KHg2GaSe4 (I-4)

This crystal was modelled from LiCd2GaSe4 (I-4) by replacing Li by K, then replacing Cd by Hg.

Method
We optimised the atoms and lattice with plane-wave r2SCAN in our DFT code, keeping the symmetry. We then ran the hybrid HSE06 (our DFT code) on the result. For comparison we relaxed it with PBEsol (our DFT code) and the machine-learned potential MACE-MPA-0.

Computing times, on virtual CPUs of a shared AMD EPYC server
Method | k-points | One run
r2SCAN (our DFT code) | 9×9×9 | 3.1 min on 2 CPUs
r2SCAN (GPAW) | 9×9×9 | not given
PBEsol (our DFT code) | 9×9×9 | 3.7 min on 1 CPU
r2SCAN+rVV10 (our DFT code) | 9×9×9 | 1.7 min on 2 CPUs
HISS (our DFT code) | 5×5×5 | 61 s on 6 CPUs
HSE06 (our DFT code) | 5×5×5 | 53 s on 6 CPUs
MACE-MPA-0 | n/a | under 1 s on 1 CPU
One run is the wall time to compute the 8-atom cell from scratch, at fixed geometry with those k-points, plus any analysis of its bands, orbitals and charges, which differs between methods.

A machine-learned potential finds that this structure, once disturbed, distorts and gains at least 67 meV per atom. Spin-orbit coupling is left out of the properties listed below, though the crystal holds Hg.

Structure
data_KHg2GaSe4
_symmetry_space_group_name_H-M 'I-4'
_symmetry_Int_Tables_number 82
_cell_length_a 6.136
_cell_length_b 6.136
_cell_length_c 12.976
_cell_angle_alpha 90
_cell_angle_beta 90
_cell_angle_gamma 90
loop_
_atom_site_label
_atom_site_fract_x
_atom_site_fract_y
_atom_site_fract_z
K1 0 0 0
Ga1 0 0.5 0.25
Se1 0.2552 0.2961 0.1444
Hg1 0 0 0.5
Hg2 0.5 0 0.25

K has 4 Se at 3.04 Å; Ga has 4 Se at 2.43 Å; Hg has 4 Se at 2.71 to 2.73 Å.

Properties
Method | Band gap (eV) | Formation energy (eV/atom) | Volume per atom (Å³) | Harmonic-mean electron mass (m_e)
r2SCAN | 0.41 | −0.559 | 30.54 | 0.100
HSE06 | 0.84 | n/a | n/a | n/a
PBEsol | 0.14 | −0.449 | 29.92 | n/a
MACE-MPA-0 | n/a | −0.490 | 31.99 | n/a

In r2SCAN the valence edge is mainly Se p. The hybrid HISS in our DFT code disagrees on the band gap, giving 1.14 eV.

Stability
At 0 K, MACE-MPA-0 finds it unstable against strain.